Relaxed structures: AlBNP

In AlBNP, every P atom was replaced by As or Sb. Each began in the structure of AlBNP, and the atoms and the lattice relaxed within its symmetry.

AlBNP (P3m1), unstable to distortion according to a learned potential, relaxed in r2SCAN+rVV10:
{"group": "P3m1", "cell": {"a": 3.059, "c": 15.874}, "sites": [["Al", "1a", 0, 0, 0.3185], ["Al", "1a", 0, 0, 0.6459], ["Al", "1a", 0, 0, 0.9599], ["B", "1b", "1/3", "2/3", 0.1741], ["B", "1b", "1/3", "2/3", 0.4581], ["B", "1b", "1/3", "2/3", 0.7855], ["N", "1b", "1/3", "2/3", 0.3602], ["N", "1b", "1/3", "2/3", 0.6886], ["N", "1c", "2/3", "1/3", 0.2085], ["P", "1b", "1/3", "2/3", 0.0523], ["P", "1c", "2/3", "1/3", 0.5093], ["P", "1c", "2/3", "1/3", 0.839]]}

AlBNP (P3m1), unstable to distortion according to a learned potential, relaxed in rVV10:
{"group": "P3m1", "cell": {"a": 3.094, "c": 16.069}, "sites": [["Al", "1a", 0, 0, 0.3196], ["Al", "1a", 0, 0, 0.6469], ["Al", "1a", 0, 0, 0.9604], ["B", "1b", "1/3", "2/3", 0.173], ["B", "1b", "1/3", "2/3", 0.4586], ["B", "1b", "1/3", "2/3", 0.786], ["N", "1b", "1/3", "2/3", 0.3606], ["N", "1b", "1/3", "2/3", 0.6892], ["N", "1c", "2/3", "1/3", 0.2069], ["P", "1b", "1/3", "2/3", 0.0518], ["P", "1c", "2/3", "1/3", 0.5087], ["P", "1c", "2/3", "1/3", 0.8383]]}

AlBNAs (P3m1), unstable to distortion according to a learned potential, relaxed in r2SCAN+rVV10:
{"group": "P3m1", "cell": {"a": 3.012, "c": 18.802}, "sites": [["Al", "1a", 0, 0, 0.333], ["Al", "1a", 0, 0, 0.6261], ["Al", "1a", 0, 0, 0.9411], ["As", "1b", "1/3", "2/3", 0.1047], ["As", "1c", "2/3", "1/3", 0.5057], ["As", "1c", "2/3", "1/3", 0.7979], ["B", "1b", "1/3", "2/3", 0.215], ["B", "1b", "1/3", "2/3", 0.4523], ["B", "1b", "1/3", "2/3", 0.7422], ["N", "1b", "1/3", "2/3", 0.3734], ["N", "1b", "1/3", "2/3", 0.6609], ["N", "1c", "2/3", "1/3", 0.2479]]}

AlBNAs (P3m1), unstable to distortion according to a learned potential, relaxed in rVV10:
{"group": "P3m1", "cell": {"a": 3.059, "c": 19.136}, "sites": [["Al", "1a", 0, 0, 0.3339], ["Al", "1a", 0, 0, 0.6268], ["Al", "1a", 0, 0, 0.9446], ["As", "1b", "1/3", "2/3", 0.1053], ["As", "1c", "2/3", "1/3", 0.5044], ["As", "1c", "2/3", "1/3", 0.7964], ["B", "1b", "1/3", "2/3", 0.2152], ["B", "1b", "1/3", "2/3", 0.4516], ["B", "1b", "1/3", "2/3", 0.7411], ["N", "1b", "1/3", "2/3", 0.3732], ["N", "1b", "1/3", "2/3", 0.6603], ["N", "1c", "2/3", "1/3", 0.2472]]}

AlBNSb (P3m1), unstable to distortion according to a learned potential, relaxed in r2SCAN+rVV10:
{"group": "P3m1", "cell": {"a": 3.129, "c": 19.909}, "sites": [["Al", "1a", 0, 0, 0.3314], ["Al", "1a", 0, 0, 0.625], ["Al", "1a", 0, 0, 0.959], ["B", "1b", "1/3", "2/3", 0.2197], ["B", "1b", "1/3", "2/3", 0.4407], ["B", "1b", "1/3", "2/3", 0.7338], ["N", "1b", "1/3", "2/3", 0.3667], ["N", "1b", "1/3", "2/3", 0.6601], ["N", "1c", "2/3", "1/3", 0.2492], ["Sb", "1b", "1/3", "2/3", 0.1035], ["Sb", "1c", "2/3", "1/3", 0.5069], ["Sb", "1c", "2/3", "1/3", 0.8039]]}

AlBNSb (P3m1), unstable to distortion according to a learned potential, relaxed in rVV10:
{"group": "P3m1", "cell": {"a": 3.183, "c": 20.269}, "sites": [["Al", "1a", 0, 0, 0.332], ["Al", "1a", 0, 0, 0.6247], ["Al", "1a", 0, 0, 0.9604], ["B", "1b", "1/3", "2/3", 0.221], ["B", "1b", "1/3", "2/3", 0.4406], ["B", "1b", "1/3", "2/3", 0.732], ["N", "1b", "1/3", "2/3", 0.3678], ["N", "1b", "1/3", "2/3", 0.6591], ["N", "1c", "2/3", "1/3", 0.2501], ["Sb", "1b", "1/3", "2/3", 0.1054], ["Sb", "1c", "2/3", "1/3", 0.5059], ["Sb", "1c", "2/3", "1/3", 0.8011]]}

AlBNAs (P3m1), held on the lattice of AlBNP, relaxed in r2SCAN+rVV10:
{"group": "P3m1", "cell": {"a": 3.059, "c": 15.872}, "sites": [["Al", "1a", 0, 0, 0.3169], ["Al", "1a", 0, 0, 0.6432], ["Al", "1a", 0, 0, 0.9579], ["As", "1b", "1/3", "2/3", 0.0577], ["As", "1c", "2/3", "1/3", 0.5116], ["As", "1c", "2/3", "1/3", 0.8395], ["B", "1b", "1/3", "2/3", 0.1829], ["B", "1b", "1/3", "2/3", 0.4532], ["B", "1b", "1/3", "2/3", 0.778], ["N", "1b", "1/3", "2/3", 0.359], ["N", "1b", "1/3", "2/3", 0.6842], ["N", "1c", "2/3", "1/3", 0.2158]]}

AlBNAs (P3m1), held on the lattice of AlBNP, relaxed in rVV10:
{"group": "P3m1", "cell": {"a": 3.094, "c": 16.07}, "sites": [["Al", "1a", 0, 0, 0.3179], ["Al", "1a", 0, 0, 0.6434], ["Al", "1a", 0, 0, 0.957], ["As", "1b", "1/3", "2/3", 0.0583], ["As", "1c", "2/3", "1/3", 0.5116], ["As", "1c", "2/3", "1/3", 0.838], ["B", "1b", "1/3", "2/3", 0.1839], ["B", "1b", "1/3", "2/3", 0.4531], ["B", "1b", "1/3", "2/3", 0.7775], ["N", "1b", "1/3", "2/3", 0.3595], ["N", "1b", "1/3", "2/3", 0.6844], ["N", "1c", "2/3", "1/3", 0.2155]]}
